Crystal record: NaLuTe2 (P63/mmc)

NaLuTe2 was derived from CsLuTe2 (P63/mmc) by replacing Cs by Na.

How was it computed?
Structure relaxed by HSE06 in a DFT program. Relaxed separately: r2SCAN and r2SCAN+SOC.

Computing times, on virtual CPUs of a shared AMD EPYC server
Method | k-points | One run
HSE06 | 7×7×2 | 41 s on 4 CPUs
r2SCAN | 7×7×2 | 42 s on 1 CPU
r2SCAN+SOC | 7×7×2 | 47 s on 2 CPUs
CAM-B3LYP+SOC | 4×4×1 | 3.1 min on 4 CPUs
One run is the wall time to compute the 8-atom cell from scratch, at fixed geometry with those k-points, plus any analysis of its bands, orbitals and charges, which differs between methods. Semilocal runs correct the energies, forces and stresses of CAM-B3LYP+SOC for a coarse k-mesh, and a single run's time leaves them out.

Where are the atoms?
The crystal is hexagonal (P63/mmc). Its primitive cell in POSCAR format:
NaLuTe2
1.0
4.3348 0 0
-2.1674 3.754 0
0 0 15.4453
Te Na Lu
4 2 2
Direct
0.3333 0.6667 0.6117
0.6667 0.3333 0.3883
0.6667 0.3333 0.1117
0.3333 0.6667 0.8883
0.3333 0.6667 0.25
0.6667 0.3333 0.75
0 0 0
0 0 0.5

What is known of its stability?
At 0 K, PBEsol in a DFT program finds no imaginary vibration at the zone centre.

What does the calculation predict?
Property | Method and value
Band gap (eV) | HSE06 gives 1.90, r2SCAN gives 1.55, r2SCAN+SOC gives 1.23
Formation energy (eV/atom) | HSE06 gives −1.459, r2SCAN gives −1.479, r2SCAN+SOC gives −1.469
Volume per atom (Å³) | HSE06 gives 31.42, r2SCAN gives 31.27, r2SCAN+SOC gives 31.22
Bulk modulus (GPa) | HSE06 gives 32, r2SCAN gives 33
Harmonic-mean electron mass (m_e) | r2SCAN gives 0.465, r2SCAN+SOC gives 0.465
Harmonic-mean hole mass (m_e) | r2SCAN gives 0.34, r2SCAN+SOC gives 0.30

In HSE06 the gap is indirect. CAM-B3LYP typically makes a semiconductor's gap 2.5 eV too wide. The hybrid CAM-B3LYP+SOC in a DFT program disagrees on the band gap, giving 4.19 eV.